Relaxed structures from a DFT study of interstitial Ta in WS2 (P63/mmc)

They can include metastable forms and reference structures, such as a clean host or a free molecule. Learned potentials proposed many of the starting structures, and made any amorphous part.

A periodic cell (S36TaW18, charge -2, net moment 3 μB), relaxed in HSE06:
55
Lattice="9.5115 0 0 4.7557 8.2372 0 0 0 12.4942" pbc="T T T"
Ta 3.088 1.743 0.47
S 1.305 0.766 1.493
S 4.852 0.891 1.67
S 7.908 0.934 1.707
S 3.192 3.718 1.675
S 6.349 3.658 1.704
S 9.523 3.666 1.686
S 4.753 6.387 1.71
S 7.932 6.419 1.685
S 11.101 6.406 1.706
W 9.495 1.837 3.248
W 7.932 4.581 3.234
W 6.339 7.308 3.247
W 12.677 7.328 3.243
W 6.355 1.837 3.278
W 3.235 1.872 3.307
W 4.765 4.566 3.268
W 11.092 4.569 3.266
W 9.504 7.312 3.267
S 1.618 0.936 4.755
S 4.776 0.903 4.822
S 7.944 0.909 4.81
S 3.172 3.692 4.824
S 6.372 3.68 4.809
S 9.505 3.668 4.789
S 4.758 6.422 4.793
S 7.923 6.404 4.788
S 11.102 6.409 4.795
S 3.174 1.836 7.68
S 6.375 1.847 7.69
S 9.489 1.837 7.695
S 4.8 4.595 7.696
S 7.933 4.578 7.737
S 11.06 4.592 7.69
S 6.335 7.299 7.694
S 9.519 7.288 7.692
S 12.676 7.32 7.73
W 1.558 0.901 9.203
W 4.801 0.891 9.191
W 3.168 3.722 9.191
W 7.928 0.926 9.268
W 6.348 3.653 9.264
W 9.53 3.651 9.271
W 4.769 6.411 9.265
W 7.929 6.433 9.266
W 11.086 6.396 9.264
S 3.172 1.855 10.69
S 6.315 1.815 10.81
S 9.539 1.811 10.815
S 4.74 4.565 10.8
S 7.931 4.58 10.812
S 11.12 4.557 10.815
S 12.679 7.319 10.817
S 6.34 7.351 10.81
S 9.51 7.351 10.809

A periodic cell (S36TaW18, charge -3, net moment 2 μB), relaxed in HSE06:
55
Lattice="9.5115 0 0 4.7557 8.2372 0 0 0 12.4942" pbc="T T T"
Ta 3.096 1.776 0.455
S 1.375 0.812 1.591
S 4.857 0.881 1.611
S 3.185 3.735 1.624
S 7.902 0.943 1.731
S 6.348 3.666 1.686
S 9.521 3.654 1.69
S 4.763 6.376 1.723
S 7.927 6.418 1.686
S 11.107 6.404 1.703
W 7.934 4.58 3.24
W 12.676 7.314 3.245
W 3.203 1.842 3.257
W 9.486 1.848 3.279
W 6.332 1.88 3.295
W 4.791 4.548 3.29
W 11.085 4.565 3.26
W 6.344 7.297 3.272
W 9.504 7.308 3.259
S 1.614 0.932 4.776
S 4.755 0.908 4.802
S 7.918 0.905 4.813
S 3.17 3.661 4.802
S 6.385 3.688 4.833
S 9.503 3.675 4.804
S 4.754 6.411 4.806
S 7.935 6.401 4.798
S 11.102 6.409 4.789
S 3.178 1.836 7.677
S 9.483 1.838 7.685
S 6.379 1.851 7.686
S 4.799 4.593 7.69
S 7.936 4.58 7.743
S 11.062 4.593 7.687
S 6.328 7.297 7.683
S 9.521 7.283 7.681
S 12.675 7.319 7.731
W 1.55 0.897 9.191
W 4.807 0.878 9.183
W 3.168 3.724 9.187
W 7.93 0.929 9.266
W 9.539 3.641 9.269
W 6.341 3.655 9.261
W 4.77 6.408 9.263
W 7.925 6.448 9.262
W 11.079 6.395 9.26
S 3.182 1.838 10.69
S 6.311 1.817 10.807
S 9.546 1.807 10.821
S 4.736 4.561 10.803
S 7.932 4.585 10.804
S 11.123 4.556 10.818
S 12.676 7.319 10.816
S 6.338 7.364 10.815
S 9.507 7.354 10.814

A periodic cell (S36TaW18, charge +5), relaxed in HSE06:
55
Lattice="9.5115 0 0 4.7557 8.2372 0 0 0 12.4942" pbc="T T T"
Ta 9.507 0.008 0.011
S 4.755 0.919 1.538
S 1.653 0.954 1.495
S 7.853 0.965 1.485
S 3.169 3.665 1.535
S 6.347 3.669 1.521
S 9.516 3.698 1.526
S 4.762 6.33 1.487
S 7.955 6.4 1.529
S 11.074 6.399 1.533
W 9.504 1.839 3.034
W 6.346 7.314 3.041
W 12.673 7.32 3.039
W 3.183 1.841 3.08
W 6.32 1.845 3.075
W 4.755 4.55 3.075
W 7.917 4.573 3.079
W 11.097 4.575 3.085
W 9.508 7.327 3.086
S 1.571 0.913 4.594
S 4.76 0.93 4.641
S 7.939 0.916 4.596
S 9.51 3.644 4.616
S 3.179 3.665 4.642
S 6.339 3.662 4.641
S 4.757 6.421 4.596
S 7.909 6.418 4.622
S 11.12 6.424 4.622
S 7.929 4.576 7.849
S 11.086 4.574 7.847
S 9.507 7.305 7.849
S 3.149 1.813 7.864
S 6.358 1.818 7.866
S 9.509 1.818 7.892
S 4.757 4.59 7.867
S 6.331 7.32 7.89
S 12.693 7.323 7.893
W 1.595 0.917 9.445
W 4.758 0.909 9.402
W 7.921 0.923 9.447
W 3.169 3.662 9.401
W 6.35 3.664 9.408
W 9.512 3.687 9.415
W 4.763 6.395 9.445
W 7.945 6.393 9.415
W 11.085 6.397 9.41
S 3.192 1.837 10.953
S 6.312 1.837 10.957
S 9.508 1.903 11
S 4.751 4.54 10.958
S 7.918 4.569 10.968
S 11.099 4.572 10.954
S 6.399 7.277 11.002
S 9.512 7.318 10.951
S 12.626 7.283 10.993

A periodic cell (S36TaW18, charge +4, net moment 1 μB), relaxed in HSE06:
55
Lattice="9.5115 0 0 4.7557 8.2372 0 0 0 12.4942" pbc="T T T"
Ta 14.263 8.235 0
S 7.874 0.959 1.536
S 1.638 0.89 1.59
S 4.746 0.92 1.583
S 3.162 3.67 1.574
S 6.341 3.675 1.569
S 9.509 3.688 1.575
S 4.811 6.378 1.587
S 7.94 6.406 1.596
S 11.076 6.407 1.579
W 3.178 1.848 3.128
W 6.317 1.846 3.117
W 9.505 1.837 3.099
W 4.747 4.552 3.123
W 7.916 4.573 3.134
W 11.093 4.577 3.127
W 9.507 7.329 3.138
W 12.674 7.322 3.096
W 6.364 7.304 3.166
S 7.926 0.921 4.645
S 1.581 0.933 4.671
S 4.757 0.937 4.685
S 9.51 3.647 4.668
S 3.169 3.671 4.686
S 6.329 3.659 4.685
S 4.741 6.405 4.67
S 7.941 6.401 4.703
S 11.116 6.423 4.67
S 3.152 1.814 7.817
S 6.326 1.837 7.785
S 9.525 1.833 7.818
S 4.757 4.59 7.819
S 7.938 4.579 7.803
S 11.097 4.567 7.802
S 6.341 7.315 7.842
S 9.509 7.299 7.803
S 12.685 7.304 7.817
W 4.76 0.908 9.349
W 7.903 0.933 9.321
W 1.593 0.915 9.389
W 3.174 3.66 9.36
W 6.351 3.664 9.354
W 9.52 3.684 9.365
W 4.762 6.4 9.388
W 7.949 6.392 9.371
W 11.088 6.389 9.36
S 3.19 1.83 10.908
S 6.327 1.831 10.892
S 9.458 1.857 10.901
S 4.758 4.549 10.912
S 7.926 4.563 10.919
S 11.104 4.567 10.914
S 9.521 7.317 10.905
S 12.629 7.347 10.897
S 6.39 7.282 10.951

A periodic cell (S36TaW18, charge -5), relaxed in HSE06:
55
Lattice="9.5115 0 0 4.7557 8.2372 0 0 0 12.4942" pbc="T T T"
Ta 3.144 1.823 0.435
S 1.459 0.848 1.56
S 4.846 0.886 1.587
S 3.191 3.743 1.603
S 7.922 0.963 1.743
S 6.347 3.665 1.681
S 9.532 3.655 1.693
S 4.783 6.388 1.747
S 7.933 6.427 1.696
S 11.083 6.394 1.751
W 3.174 1.831 3.24
W 7.93 4.579 3.249
W 6.323 1.892 3.295
W 9.501 1.88 3.308
W 4.798 4.534 3.294
W 11.062 4.549 3.306
W 6.378 7.28 3.312
W 9.473 7.284 3.311
W 12.67 7.322 3.252
S 1.604 0.923 4.79
S 4.734 0.915 4.798
S 7.907 0.902 4.81
S 3.171 3.64 4.803
S 6.377 3.681 4.845
S 9.482 3.673 4.835
S 4.732 6.402 4.807
S 7.924 6.375 4.838
S 11.116 6.409 4.81
S 3.176 1.833 7.666
S 9.478 1.827 7.662
S 6.379 1.857 7.673
S 4.804 4.587 7.682
S 7.948 4.587 7.749
S 11.056 4.6 7.669
S 6.31 7.296 7.653
S 9.528 7.276 7.662
S 12.673 7.322 7.729
W 1.538 0.881 9.172
W 4.812 0.863 9.162
W 3.154 3.734 9.164
W 7.91 6.486 9.244
W 7.926 0.94 9.259
W 9.563 3.613 9.255
W 6.344 3.65 9.254
W 4.774 6.403 9.254
W 11.073 6.39 9.251
S 3.18 1.833 10.701
S 6.297 1.819 10.805
S 9.556 1.792 10.826
S 4.731 4.55 10.795
S 7.945 4.597 10.777
S 11.131 4.551 10.815
S 12.674 7.32 10.807
S 6.327 7.376 10.819
S 9.509 7.361 10.809

A periodic cell (S36TaW18, charge -4, net moment 1 μB), relaxed in HSE06:
55
Lattice="9.5115 0 0 4.7557 8.2372 0 0 0 12.4942" pbc="T T T"
Ta 3.13 1.788 0.451
S 1.374 0.813 1.543
S 4.855 0.904 1.625
S 3.2 3.709 1.626
S 7.901 0.95 1.744
S 6.345 3.666 1.688
S 9.526 3.655 1.691
S 4.759 6.371 1.725
S 7.932 6.421 1.689
S 11.101 6.394 1.715
W 7.931 4.58 3.243
W 12.672 7.309 3.247
W 3.197 1.837 3.273
W 6.326 1.892 3.305
W 9.501 1.851 3.282
W 4.797 4.543 3.296
W 11.082 4.558 3.277
W 6.341 7.307 3.264
W 9.505 7.31 3.27
S 1.609 0.926 4.783
S 4.752 0.907 4.812
S 7.921 0.904 4.809
S 3.171 3.658 4.811
S 6.385 3.693 4.846
S 9.496 3.67 4.809
S 4.754 6.415 4.803
S 7.925 6.404 4.794
S 11.099 6.408 4.795
S 3.175 1.836 7.672
S 9.48 1.837 7.676
S 6.378 1.857 7.683
S 4.797 4.587 7.693
S 7.943 4.585 7.745
S 11.063 4.598 7.683
S 6.319 7.29 7.662
S 9.524 7.279 7.676
S 12.674 7.32 7.73
W 1.545 0.878 9.175
W 4.807 0.876 9.174
W 3.158 3.724 9.182
W 7.928 0.934 9.263
W 9.552 3.635 9.263
W 6.348 3.657 9.261
W 4.773 6.406 9.261
W 11.078 6.394 9.258
W 7.913 6.466 9.253
S 3.167 1.82 10.708
S 6.305 1.819 10.806
S 9.555 1.799 10.817
S 4.735 4.556 10.8
S 7.941 4.594 10.793
S 11.126 4.556 10.819
S 12.676 7.321 10.812
S 6.335 7.372 10.82
S 9.506 7.362 10.811

A periodic cell (S36TaW18, charge +1, net moment 2 μB), relaxed in HSE06:
55
Lattice="9.5115 0 0 4.7557 8.2372 0 0 0 12.4942" pbc="T T T"
S 4.758 0.914 1.629
S 3.17 3.661 1.637
S 6.344 3.665 1.631
S 9.511 3.659 1.649
S 7.923 6.414 1.649
S 1.539 0.914 1.708
S 7.971 0.924 1.703
S 4.763 6.425 1.697
S 11.104 6.416 1.651
W 3.183 1.827 3.183
W 6.321 1.834 3.182
W 4.752 4.56 3.184
W 7.93 4.578 3.197
W 11.087 4.577 3.195
W 6.357 7.3 3.25
W 9.508 7.329 3.192
W 12.663 7.306 3.243
W 9.504 1.887 3.273
S 4.76 0.926 4.74
S 3.179 3.655 4.734
S 6.334 3.658 4.737
S 1.608 0.928 4.769
S 7.903 0.927 4.768
S 9.513 3.708 4.778
S 4.754 6.381 4.765
S 7.951 6.401 4.763
S 11.079 6.402 4.758
S 3.188 1.835 7.73
S 6.316 1.836 7.724
S 9.513 1.856 7.723
S 4.754 4.529 7.71
S 6.364 7.31 7.72
S 9.506 7.311 7.747
S 12.659 7.309 7.719
S 7.933 4.579 7.751
S 11.088 4.582 7.753
W 1.604 0.93 9.244
W 7.91 0.937 9.237
W 4.763 6.351 9.215
W 4.759 0.908 9.296
W 3.18 3.661 9.293
W 6.337 3.659 9.291
W 9.514 3.677 9.303
W 7.945 6.403 9.306
W 11.083 6.41 9.305
S 3.163 1.821 10.836
S 6.345 1.823 10.838
S 9.505 1.812 10.79
S 4.756 4.577 10.838
S 6.296 7.314 10.785
S 12.727 7.324 10.779
S 7.923 4.572 10.857
S 11.097 4.577 10.85
S 9.509 7.323 10.859
Ta 9.507 0.001 12.491

A periodic cell (S36TaW18, net moment 3 μB), relaxed in HSE06:
55
Lattice="9.5115 0 0 4.7557 8.2372 0 0 0 12.4942" pbc="T T T"
Ta 2.928 1.529 0.562
S 1.04 0.67 1.38
S 3.202 3.676 1.632
S 7.953 6.442 1.639
S 4.895 0.906 1.688
S 7.869 0.941 1.695
S 6.365 3.68 1.68
S 9.524 3.678 1.652
S 4.727 6.354 1.663
S 11.118 6.407 1.671
W 9.474 1.849 3.204
W 4.774 4.575 3.235
W 7.947 4.604 3.199
W 11.109 4.565 3.213
W 6.317 7.319 3.154
W 9.534 7.327 3.227
W 12.684 7.319 3.222
W 3.313 1.87 3.288
W 6.367 1.869 3.274
S 1.631 0.945 4.665
S 7.926 6.443 4.734
S 4.827 0.891 4.823
S 7.963 0.916 4.789
S 3.184 3.704 4.794
S 6.391 3.722 4.789
S 9.526 3.684 4.75
S 4.789 6.434 4.753
S 11.113 6.397 4.761
S 3.169 1.836 7.728
S 6.372 1.844 7.722
S 9.512 1.831 7.743
S 4.779 4.601 7.728
S 11.075 4.589 7.726
S 6.339 7.324 7.746
S 9.512 7.295 7.723
S 7.928 4.581 7.752
S 12.681 7.32 7.751
W 4.8 0.9 9.233
W 3.177 3.713 9.244
W 1.58 0.917 9.284
W 7.935 0.923 9.293
W 6.346 3.668 9.29
W 9.52 3.665 9.295
W 4.766 6.417 9.298
W 7.932 6.419 9.296
W 11.093 6.407 9.291
S 3.23 1.867 10.73
S 6.333 1.823 10.826
S 9.511 1.834 10.842
S 4.748 4.579 10.831
S 7.925 4.577 10.843
S 11.105 4.572 10.837
S 6.35 7.327 10.849
S 9.511 7.34 10.833
S 12.675 7.321 10.842

A periodic cell (S36TaW18, net moment 5 μB), relaxed in HSE06:
55
Lattice="9.5115 0 0 4.7557 8.2372 0 0 0 12.4942" pbc="T T T"
Ta 3.167 1.829 0.405
S 1.487 0.86 1.695
S 4.85 0.867 1.699
S 7.923 0.926 1.722
S 6.343 3.662 1.711
S 9.515 3.66 1.707
S 3.176 3.764 1.701
S 4.762 6.4 1.72
S 7.928 6.41 1.706
S 11.095 6.404 1.715
W 3.165 1.825 3.279
W 6.351 1.845 3.282
W 9.488 1.843 3.282
W 4.774 4.576 3.281
W 7.927 4.575 3.252
W 11.072 4.577 3.278
W 6.341 7.292 3.28
W 9.502 7.295 3.278
W 12.676 7.316 3.253
S 1.585 0.914 4.805
S 4.753 0.913 4.806
S 7.923 0.903 4.817
S 3.169 3.659 4.806
S 6.361 3.671 4.82
S 9.497 3.668 4.817
S 4.747 6.409 4.815
S 7.925 6.392 4.817
S 11.103 6.409 4.813
S 3.172 1.831 7.654
S 6.375 1.847 7.68
S 9.479 1.843 7.68
S 4.788 4.594 7.681
S 7.931 4.579 7.721
S 11.067 4.594 7.68
S 6.333 7.287 7.678
S 9.516 7.287 7.679
S 12.68 7.32 7.717
W 1.55 0.895 9.173
W 4.801 0.894 9.175
W 3.175 3.711 9.177
W 7.929 0.924 9.254
W 6.345 3.663 9.253
W 9.523 3.659 9.254
W 4.765 6.406 9.253
W 7.929 6.422 9.252
W 11.092 6.404 9.251
S 3.169 1.828 10.602
S 6.318 1.82 10.788
S 9.534 1.815 10.789
S 4.738 4.562 10.788
S 7.929 4.579 10.802
S 11.116 4.563 10.79
S 6.339 7.348 10.789
S 9.511 7.345 10.789
S 12.679 7.319 10.803

A periodic cell (S36TaW18, charge +3, net moment 2 μB), relaxed in DD-RSH-CAM:
55
Lattice="9.5115 0 0 4.7557 8.2372 0 0 0 12.4942" pbc="T T T"
Ta 14.256 8.23 0.001
S 4.748 0.915 1.607
S 7.932 0.981 1.628
S 3.162 3.662 1.604
S 6.344 3.667 1.603
S 9.508 3.67 1.627
S 4.812 6.386 1.633
S 7.928 6.407 1.629
S 11.086 6.406 1.609
S 1.58 0.916 1.675
W 12.676 7.322 3.144
W 3.184 1.842 3.163
W 6.313 1.84 3.156
W 9.506 1.857 3.213
W 4.747 4.549 3.156
W 7.918 4.574 3.175
W 11.094 4.576 3.165
W 6.359 7.308 3.216
W 9.508 7.324 3.166
S 1.604 0.931 4.737
S 4.757 0.924 4.719
S 7.906 0.914 4.71
S 3.174 3.664 4.719
S 6.325 3.654 4.72
S 9.513 3.684 4.738
S 4.739 6.394 4.711
S 7.945 6.401 4.74
S 11.113 6.42 4.706
S 6.323 1.837 7.748
S 4.755 4.553 7.75
S 3.156 1.819 7.78
S 9.527 1.844 7.775
S 7.943 4.583 7.769
S 11.092 4.572 7.769
S 6.362 7.322 7.776
S 9.509 7.312 7.768
S 12.663 7.306 7.751
W 1.592 0.916 9.34
W 4.759 0.913 9.321
W 7.909 0.93 9.272
W 3.172 3.662 9.322
W 6.349 3.663 9.313
W 9.52 3.687 9.333
W 4.762 6.38 9.275
W 7.953 6.398 9.332
W 11.082 6.395 9.324
S 12.686 7.321 10.809
S 3.181 1.831 10.878
S 6.34 1.83 10.858
S 9.46 1.847 10.857
S 4.759 4.568 10.86
S 7.922 4.57 10.885
S 11.104 4.575 10.884
S 6.333 7.262 10.861
S 9.518 7.322 10.881

A periodic cell (S36TaW18, charge +2, net moment 3 μB), relaxed in DD-RSH-CAM:
55
Lattice="9.5115 0 0 4.7557 8.2372 0 0 0 12.4942" pbc="T T T"
S 4.758 0.918 1.639
S 3.17 3.669 1.638
S 6.348 3.67 1.632
S 1.571 0.911 1.71
S 7.942 0.912 1.705
S 9.513 3.659 1.658
S 4.757 6.43 1.707
S 7.921 6.416 1.658
S 11.105 6.416 1.661
W 3.184 1.841 3.189
W 6.323 1.843 3.188
W 4.755 4.558 3.188
W 7.923 4.577 3.199
W 11.093 4.575 3.2
W 9.507 7.324 3.2
W 9.506 1.852 3.253
W 6.355 7.31 3.254
W 12.66 7.312 3.254
S 4.76 0.929 4.745
S 3.181 3.663 4.745
S 6.336 3.662 4.746
S 1.612 0.935 4.77
S 7.904 0.934 4.772
S 9.513 3.687 4.767
S 4.756 6.384 4.773
S 7.947 6.4 4.768
S 11.077 6.399 4.768
S 3.189 1.838 7.72
S 6.319 1.837 7.72
S 9.51 1.853 7.715
S 4.754 4.551 7.721
S 7.931 4.575 7.742
S 11.086 4.574 7.742
S 6.363 7.303 7.715
S 9.507 7.308 7.742
S 12.655 7.302 7.718
W 1.607 0.925 9.234
W 7.912 0.927 9.233
W 4.761 6.385 9.235
W 4.76 0.913 9.288
W 3.173 3.662 9.288
W 6.343 3.661 9.288
W 9.512 3.679 9.3
W 7.943 6.394 9.299
W 11.083 6.396 9.299
S 3.162 1.821 10.827
S 6.345 1.822 10.829
S 9.51 1.807 10.781
S 4.754 4.578 10.83
S 11.097 4.568 10.85
S 6.325 7.325 10.783
S 9.508 7.319 10.848
S 12.696 7.327 10.777
S 7.918 4.567 10.856
Ta 14.265 8.236 12.491

A periodic cell (S36TaW18, charge +1, net moment 4 μB), relaxed in DD-RSH-CAM:
55
Lattice="9.5115 0 0 4.7557 8.2372 0 0 0 12.4942" pbc="T T T"
S 6.343 3.628 1.65
S 1.573 0.873 1.712
S 4.766 0.888 1.655
S 7.938 0.875 1.703
S 3.175 3.632 1.652
S 9.512 3.624 1.665
S 4.758 6.396 1.701
S 7.926 6.377 1.665
S 11.101 6.376 1.666
W 3.184 1.805 3.201
W 6.334 1.799 3.222
W 4.751 4.529 3.212
W 7.921 4.542 3.209
W 11.095 4.536 3.208
W 9.505 7.289 3.211
W 9.502 1.812 3.258
W 6.357 7.27 3.259
W 12.666 7.283 3.258
S 1.608 0.894 4.776
S 4.754 0.891 4.761
S 7.913 0.891 4.795
S 3.175 3.625 4.759
S 6.33 3.627 4.762
S 9.512 3.649 4.774
S 4.755 6.358 4.786
S 7.947 6.363 4.778
S 11.079 6.363 4.774
S 3.189 1.838 7.721
S 6.322 1.838 7.717
S 9.512 1.843 7.71
S 4.755 4.552 7.722
S 7.937 4.574 7.733
S 11.092 4.574 7.736
S 6.354 7.31 7.7
S 9.511 7.309 7.734
S 12.659 7.306 7.719
W 1.602 0.918 9.238
W 7.91 0.931 9.236
W 4.765 6.389 9.237
W 4.762 0.912 9.284
W 3.173 3.665 9.287
W 6.347 3.659 9.286
W 9.515 3.671 9.283
W 7.931 6.401 9.272
W 11.082 6.396 9.292
S 3.167 1.825 10.829
S 6.342 1.823 10.831
S 9.511 1.805 10.795
S 4.755 4.577 10.83
S 7.925 4.573 10.846
S 11.092 4.569 10.842
S 6.329 7.328 10.796
S 9.5 7.313 10.839
S 12.691 7.326 10.78
Ta 4.743 8.216 12.493

A periodic cell (S36TaW18, net moment 1 μB), relaxed in DD-RSH-CAM:
55
Lattice="9.5115 0 0 4.7557 8.2372 0 0 0 12.4942" pbc="T T T"
Ta 2.873 1.467 0.653
S 0.877 0.636 1.214
S 3.19 3.632 1.595
S 6.368 3.671 1.638
S 9.53 3.681 1.611
S 11.129 6.408 1.629
S 7.978 6.451 1.587
S 4.883 0.903 1.665
S 7.81 0.951 1.679
S 4.733 6.319 1.652
W 9.483 1.832 3.132
W 6.347 7.356 3.078
W 4.816 4.539 3.237
W 7.952 4.612 3.157
W 11.116 4.573 3.17
W 9.558 7.321 3.196
W 12.677 7.317 3.192
W 3.316 1.884 3.287
W 6.36 1.909 3.286
S 1.622 0.944 4.628
S 9.54 3.671 4.701
S 11.128 6.396 4.736
S 4.829 6.456 4.7
S 7.922 6.463 4.686
S 4.833 0.888 4.823
S 7.985 0.93 4.754
S 3.186 3.733 4.785
S 6.425 3.746 4.794
S 3.168 1.836 7.769
S 6.36 1.841 7.751
S 9.518 1.829 7.768
S 4.778 4.598 7.756
S 7.931 4.581 7.774
S 11.081 4.587 7.753
S 6.344 7.329 7.777
S 9.514 7.307 7.755
S 12.683 7.319 7.771
W 1.582 0.921 9.326
W 4.791 0.906 9.281
W 7.932 0.923 9.315
W 3.176 3.71 9.285
W 6.35 3.666 9.317
W 9.521 3.666 9.32
W 4.766 6.417 9.325
W 7.938 6.417 9.324
W 11.096 6.408 9.317
S 3.213 1.88 10.809
S 6.338 1.824 10.861
S 9.503 1.839 10.866
S 4.755 4.58 10.862
S 7.93 4.575 10.874
S 11.104 4.576 10.87
S 6.355 7.317 10.877
S 9.516 7.335 10.868
S 12.677 7.322 10.871

A periodic cell (S36TaW18, charge -1, net moment 4 μB), relaxed in DD-RSH-CAM:
55
Lattice="9.5115 0 0 4.7557 8.2372 0 0 0 12.4942" pbc="T T T"
Ta 3.09 1.787 0.432
S 1.391 0.805 1.605
S 4.852 0.901 1.668
S 7.923 0.929 1.714
S 3.206 3.75 1.673
S 6.355 3.668 1.704
S 9.521 3.658 1.695
S 4.762 6.398 1.713
S 7.93 6.414 1.694
S 11.096 6.404 1.714
W 7.936 4.58 3.246
W 12.679 7.319 3.248
W 3.188 1.841 3.271
W 6.353 1.848 3.274
W 9.486 1.841 3.278
W 4.778 4.577 3.273
W 11.084 4.561 3.274
W 6.341 7.29 3.275
W 9.493 7.313 3.273
S 1.604 0.924 4.787
S 4.758 0.919 4.806
S 7.924 0.903 4.818
S 3.177 3.663 4.807
S 6.37 3.675 4.815
S 9.502 3.67 4.812
S 4.749 6.413 4.814
S 7.933 6.396 4.81
S 11.095 6.406 4.799
S 3.173 1.832 7.662
S 6.377 1.847 7.681
S 9.483 1.84 7.688
S 4.791 4.594 7.685
S 7.932 4.579 7.73
S 11.064 4.592 7.686
S 6.334 7.293 7.685
S 9.515 7.285 7.684
S 12.68 7.32 7.723
W 1.555 0.898 9.188
W 4.804 0.895 9.181
W 3.176 3.713 9.184
W 7.928 0.926 9.263
W 6.345 3.659 9.262
W 9.525 3.653 9.264
W 4.768 6.407 9.261
W 7.927 6.427 9.261
W 11.09 6.403 9.258
S 3.187 1.839 10.636
S 6.313 1.818 10.802
S 9.536 1.812 10.809
S 4.737 4.561 10.8
S 7.927 4.579 10.812
S 11.118 4.561 10.801
S 9.511 7.347 10.8
S 12.677 7.318 10.812
S 6.339 7.353 10.805

A periodic cell (S36TaW18, charge -2, net moment 3 μB), relaxed in DD-RSH-CAM:
55
Lattice="9.5115 0 0 4.7557 8.2372 0 0 0 12.4942" pbc="T T T"
Ta 3.088 1.742 0.464
S 1.306 0.767 1.494
S 4.854 0.891 1.668
S 7.909 0.935 1.704
S 3.193 3.718 1.672
S 6.349 3.659 1.7
S 9.524 3.666 1.684
S 4.754 6.388 1.707
S 7.933 6.421 1.683
S 11.102 6.407 1.702
W 9.494 1.837 3.249
W 7.932 4.581 3.233
W 6.338 7.308 3.247
W 12.677 7.328 3.242
W 6.355 1.837 3.277
W 3.231 1.869 3.309
W 4.765 4.567 3.267
W 11.094 4.57 3.265
W 9.506 7.312 3.267
S 1.616 0.936 4.759
S 4.776 0.904 4.823
S 7.943 0.909 4.812
S 3.173 3.692 4.824
S 6.373 3.681 4.81
S 9.506 3.669 4.791
S 4.758 6.422 4.795
S 7.924 6.404 4.79
S 11.103 6.41 4.797
S 3.173 1.836 7.676
S 6.375 1.847 7.689
S 9.487 1.837 7.694
S 4.8 4.595 7.694
S 7.932 4.577 7.736
S 11.059 4.592 7.688
S 6.334 7.298 7.693
S 9.518 7.287 7.691
S 12.676 7.319 7.729
W 1.557 0.901 9.203
W 4.801 0.891 9.19
W 3.168 3.723 9.189
W 7.928 0.926 9.269
W 6.348 3.653 9.265
W 9.53 3.651 9.272
W 4.769 6.411 9.267
W 7.928 6.432 9.268
W 11.086 6.397 9.265
S 3.174 1.856 10.682
S 6.314 1.815 10.813
S 9.539 1.81 10.819
S 4.738 4.564 10.804
S 7.93 4.58 10.816
S 11.12 4.556 10.818
S 12.678 7.319 10.821
S 6.34 7.351 10.815
S 9.509 7.351 10.813

A periodic cell (S36TaW18, charge -3, net moment 2 μB), relaxed in DD-RSH-CAM:
55
Lattice="9.5115 0 0 4.7557 8.2372 0 0 0 12.4942" pbc="T T T"
Ta 3.096 1.776 0.449
S 1.376 0.814 1.591
S 4.858 0.881 1.611
S 3.186 3.735 1.624
S 7.903 0.944 1.727
S 6.347 3.666 1.684
S 9.522 3.654 1.688
S 4.764 6.377 1.719
S 7.928 6.42 1.684
S 11.108 6.405 1.698
W 7.934 4.58 3.239
W 12.676 7.314 3.244
W 3.202 1.84 3.264
W 9.486 1.846 3.279
W 6.333 1.877 3.293
W 4.789 4.55 3.288
W 11.086 4.568 3.26
W 6.343 7.298 3.272
W 9.506 7.308 3.258
S 1.612 0.932 4.78
S 4.756 0.908 4.805
S 7.919 0.905 4.815
S 3.17 3.661 4.803
S 6.384 3.688 4.833
S 9.504 3.675 4.806
S 4.755 6.411 4.808
S 7.935 6.402 4.798
S 11.103 6.41 4.792
S 3.177 1.835 7.673
S 9.481 1.838 7.684
S 6.379 1.851 7.683
S 4.799 4.593 7.688
S 7.936 4.579 7.741
S 11.061 4.592 7.686
S 6.328 7.295 7.681
S 9.52 7.282 7.68
S 12.675 7.319 7.731
W 1.548 0.896 9.19
W 4.807 0.879 9.182
W 3.169 3.724 9.186
W 7.929 0.929 9.267
W 9.538 3.641 9.27
W 6.341 3.656 9.262
W 4.77 6.407 9.265
W 7.924 6.447 9.263
W 11.079 6.395 9.261
S 3.182 1.837 10.681
S 6.309 1.818 10.811
S 9.547 1.806 10.825
S 4.735 4.56 10.806
S 7.932 4.585 10.809
S 11.123 4.555 10.821
S 12.676 7.318 10.821
S 6.338 7.364 10.819
S 9.506 7.355 10.816

A periodic cell (S36TaW18, charge +5), relaxed in DD-RSH-CAM:
55
Lattice="9.5115 0 0 4.7557 8.2372 0 0 0 12.4942" pbc="T T T"
Ta 9.507 0.008 0.01
S 4.755 0.92 1.538
S 1.655 0.955 1.498
S 7.851 0.966 1.488
S 3.17 3.666 1.535
S 6.347 3.669 1.521
S 9.516 3.699 1.527
S 4.762 6.327 1.49
S 7.956 6.4 1.53
S 11.074 6.399 1.533
W 9.504 1.84 3.036
W 6.346 7.313 3.042
W 12.673 7.32 3.041
W 3.183 1.841 3.083
W 6.319 1.846 3.078
W 4.756 4.55 3.078
W 7.917 4.573 3.082
W 11.098 4.575 3.088
W 9.508 7.328 3.089
S 1.571 0.914 4.6
S 4.76 0.931 4.647
S 7.94 0.916 4.601
S 9.51 3.644 4.622
S 3.18 3.665 4.648
S 6.339 3.662 4.647
S 4.758 6.421 4.602
S 7.909 6.418 4.628
S 11.12 6.425 4.628
S 7.929 4.576 7.842
S 11.085 4.573 7.841
S 9.506 7.304 7.843
S 3.148 1.812 7.858
S 6.358 1.818 7.86
S 9.508 1.818 7.886
S 4.757 4.59 7.861
S 6.33 7.32 7.884
S 12.693 7.323 7.887
W 1.595 0.917 9.443
W 4.758 0.908 9.399
W 7.921 0.923 9.445
W 3.168 3.663 9.398
W 6.351 3.664 9.405
W 9.511 3.687 9.412
W 4.763 6.394 9.443
W 7.945 6.393 9.412
W 11.085 6.396 9.407
S 3.192 1.837 10.952
S 6.311 1.837 10.957
S 9.507 1.905 10.997
S 4.751 4.539 10.958
S 7.918 4.569 10.968
S 11.099 4.571 10.953
S 6.401 7.275 10.999
S 9.511 7.317 10.951
S 12.623 7.281 10.99
